Relaxed structures: Au4Ag3In3Sn2

In Au4Ag3In3Sn2, every Au atom was replaced by Co or Cu. Each began in the structure of Au4Ag3In3Sn2, and the atoms and the lattice relaxed within its symmetry.

Au4Ag3In3Sn2 (R3m), unstable to distortion according to a learned potential, relaxed in r2SCAN:
{"group": "R3m", "cell": {"a": 4.659, "c": 43.814}, "sites": [["Ag", "3a", 0, 0, 0.1861], ["Ag", "3a", 0, 0, 0.4366], ["Ag", "3a", 0, 0, 0.562], ["Au", "3a", 0, 0, 0.0005], ["Au", "3a", 0, 0, 0.2491], ["Au", "3a", 0, 0, 0.4996], ["Au", "3a", 0, 0, 0.7512], ["In", "3a", 0, 0, 0.3114], ["In", "3a", 0, 0, 0.8155], ["In", "3a", 0, 0, 0.9304], ["Sn", "3a", 0, 0, 0.0706], ["Sn", "3a", 0, 0, 0.6869]]}

Cu4Ag3In3Sn2 (R3m), relaxed in r2SCAN:
{"group": "R3m", "cell": {"a": 4.418, "c": 42.043}, "sites": [["Ag", "3a", 0, 0, 0.1863], ["Ag", "3a", 0, 0, 0.4389], ["Ag", "3a", 0, 0, 0.5615], ["Cu", "3a", 0, 0, 0.0015], ["Cu", "3a", 0, 0, 0.248], ["Cu", "3a", 0, 0, 0.5006], ["Cu", "3a", 0, 0, 0.7504], ["In", "3a", 0, 0, 0.3103], ["In", "3a", 0, 0, 0.8146], ["In", "3a", 0, 0, 0.9305], ["Sn", "3a", 0, 0, 0.07], ["Sn", "3a", 0, 0, 0.6873]]}

Cu4Ag3In3Sn2 (R3m), held on the lattice of Au4Ag3In3Sn2, relaxed in PBEsol:
{"group": "R3m", "cell": {"a": 4.629, "c": 43.308}, "sites": [["Ag", "3a", 0, 0, 0.1863], ["Ag", "3a", 0, 0, 0.4389], ["Ag", "3a", 0, 0, 0.5599], ["Cu", "3a", 0, 0, 0.0082], ["Cu", "3a", 0, 0, 0.2478], ["Cu", "3a", 0, 0, 0.5001], ["Cu", "3a", 0, 0, 0.752], ["In", "3a", 0, 0, 0.3103], ["In", "3a", 0, 0, 0.8166], ["In", "3a", 0, 0, 0.9177], ["Sn", "3a", 0, 0, 0.0743], ["Sn", "3a", 0, 0, 0.6879]]}

Cu4Ag3In3Sn2 (R3m), held on the lattice of Au4Ag3In3Sn2, relaxed in r2SCAN:
{"group": "R3m", "cell": {"a": 4.659, "c": 43.817}, "sites": [["Ag", "3a", 0, 0, 0.4403], ["Ag", "3a", 0, 0, 0.561], ["Ag", "3a", 0, 0, 0.8132], ["Cu", "3a", 0, 0, 0.2487], ["Cu", "3a", 0, 0, 0.5002], ["Cu", "3a", 0, 0, 0.7514], ["Cu", "3a", 0, 0, 0.9905], ["In", "3a", 0, 0, 0.0834], ["In", "3a", 0, 0, 0.1841], ["In", "3a", 0, 0, 0.6892], ["Sn", "3a", 0, 0, 0.3127], ["Sn", "3a", 0, 0, 0.9254]]}
